Crystal record: Pd2PtSn4 (C2/m)

Pd2PtSn4 was modelled from Pd2NiSn4 (P-1) by replacing Ni by Pt.

We optimised the atoms and lattice with plane-wave r2SCAN in VASP, keeping the symmetry. For comparison we relaxed it with PBEsol (VASP), the machine-learned potential MACE-MPA-0 and optPBE-vdW (VASP).

Computing times, on virtual CPUs of a shared Intel Xeon server
Method | k-points | One run
r2SCAN (VASP) | 10×6×10 | not given
r2SCAN (GPAW) | 10×6×10 | 18 min on 8 CPUs
PBEsol (VASP) | 10×6×10 | not given
optPBE-vdW (VASP) | 10×6×10 | not given
MACE-MPA-0 | n/a | under 1 s on 1 CPU
One run is the wall time to compute the 7-atom cell from scratch, at fixed geometry with those k-points, plus any analysis of its bands, orbitals and charges, which differs between methods.

optPBE-vdW is a nonlocal van der Waals functional whose exchange was fitted to molecular dimers. The density of states is a broadened average over interpolated bands, and can be 20% or more from the value at the Fermi level itself.

The crystal is monoclinic (C2/m). Its primitive cell in extended XYZ format, in Å:
7
Lattice="3.8139 0.0216 -0.0032 -0.0379 6.706 0.0273 -1.8847 -3.0783 5.831" pbc="T T T"
Pt 0 0 0
Pd 0 0.422 2.958
Pd 1.891 3.227 2.897
Sn -0.013 2.458 1.152
Sn 1.904 1.191 4.704
Sn 0.015 -1.974 4.246
Sn 1.877 5.624 1.609

Property | r2SCAN | PBEsol | MACE-MPA-0 | optPBE-vdW
Formation energy (eV/atom) | −0.426 | −0.476 | −0.459 | −0.408
Volume per atom (Å³) | 21.35 | 20.77 | 21.76 | 22.24
Bulk modulus (GPa) | n/a | n/a | 76 | n/a
Density of states at E_F (states/eV per atom) | 0.36 | 0.37 | n/a | 0.40

It has no band gap in r2SCAN. N12 in the program VASP has no result, as it relaxes the parent to another structure.

At 0 K, MACE-MPA-0 finds a vibration that is very soft or unstable.